Relaxed structures: Nb2WMo6

Films of Nb2WMo6 with (100) faces were cut to different thicknesses. Each has the bulk's composition, and bare surfaces. Indices refer to the conventional cell of the ordered crystal (C2/m). The in-plane lattice was held at the bulk's, and all atoms relaxed.

The (100) surface of Nb2WMo6 (C2/m), 6.1 Å film, relaxed in r2SCAN:
9
Lattice="4.4913 0 0 0 5.2847 0 0 0 18.3973" pbc="T T F"
Mo 2.246 2.062 6.677
Mo 0 3.31 7.318
Nb 2.246 4.83 7.827
Mo 0 0.971 8.528
W 2.246 2.396 9.199
Mo 0 3.822 9.87
Nb 2.246 5.248 10.57
Mo 0 1.482 11.079
Mo 2.246 2.731 11.72

The (100) surface of Nb2WMo6 (C2/m), 6.1 Å film, relaxed in PBEsol:
9
Lattice="4.4605 0 0 0 5.2468 0 0 0 18.3973" pbc="T T F"
Mo 2.23 2.044 6.692
Mo 0 3.286 7.331
Nb 2.23 4.796 7.83
Mo 0 0.954 8.525
W 2.23 2.379 9.199
Mo 0 3.805 9.873
Nb 2.23 5.21 10.567
Mo 0 1.473 11.067
Mo 2.23 2.715 11.705

The (100) surface of Nb2WMo6 (C2/m), 18.2 Å film, relaxed in r2SCAN:
27
Lattice="4.4913 0 0 0 5.2847 0 0 0 30.5365" pbc="T T F"
Mo 2.246 2.038 6.669
Mo 0 3.289 7.271
Nb 2.246 4.846 7.765
Mo 0 0.96 8.451
W 2.246 2.412 9.144
Mo 0 3.824 9.808
Nb 2.246 5.276 10.515
Mo 0 1.46 11.187
Mo 2.246 2.857 11.879
Mo 0 4.339 12.556
Mo 2.246 0.462 13.233
Nb 0 1.924 13.895
Mo 2.246 3.362 14.601
W 0 4.793 15.268
Mo 2.246 0.939 15.936
Nb 0 2.377 16.642
Mo 2.246 3.839 17.303
Mo 0 5.246 17.981
Mo 2.246 1.444 18.657
Mo 0 2.841 19.35
Nb 2.246 4.31 20.021
Mo 0 0.476 20.729
W 2.246 1.889 21.392
Mo 0 3.341 22.085
Nb 2.246 4.74 22.772
Mo 0 1.012 23.265
Mo 2.246 2.263 23.867

The (100) surface of Nb2WMo6 (C2/m), 18.2 Å film, relaxed in PBEsol:
27
Lattice="4.4605 0 0 0 5.2468 0 0 0 30.5365" pbc="T T F"
Mo 2.23 2.019 6.729
Mo 0 3.264 7.327
Nb 2.23 4.813 7.813
Mo 0 0.947 8.497
W 2.23 2.396 9.196
Mo 0 3.802 9.852
Nb 2.23 5.241 10.55
Mo 0 1.45 11.217
Mo 2.23 2.841 11.903
Mo 0 4.307 12.575
Mo 2.23 0.461 13.247
Nb 0 1.909 13.907
Mo 2.23 3.337 14.601
W 0 4.758 15.268
Mo 2.23 0.933 15.935
Nb 0 2.361 16.63
Mo 2.23 3.809 17.29
Mo 0 5.21 17.962
Mo 2.23 1.429 18.634
Mo 0 2.82 19.319
Nb 2.23 4.276 19.987
Mo 0 0.468 20.685
W 2.23 1.874 21.34
Mo 0 3.323 22.039
Nb 2.23 4.704 22.723
Mo 0 1.006 23.209
Mo 2.23 2.251 23.808
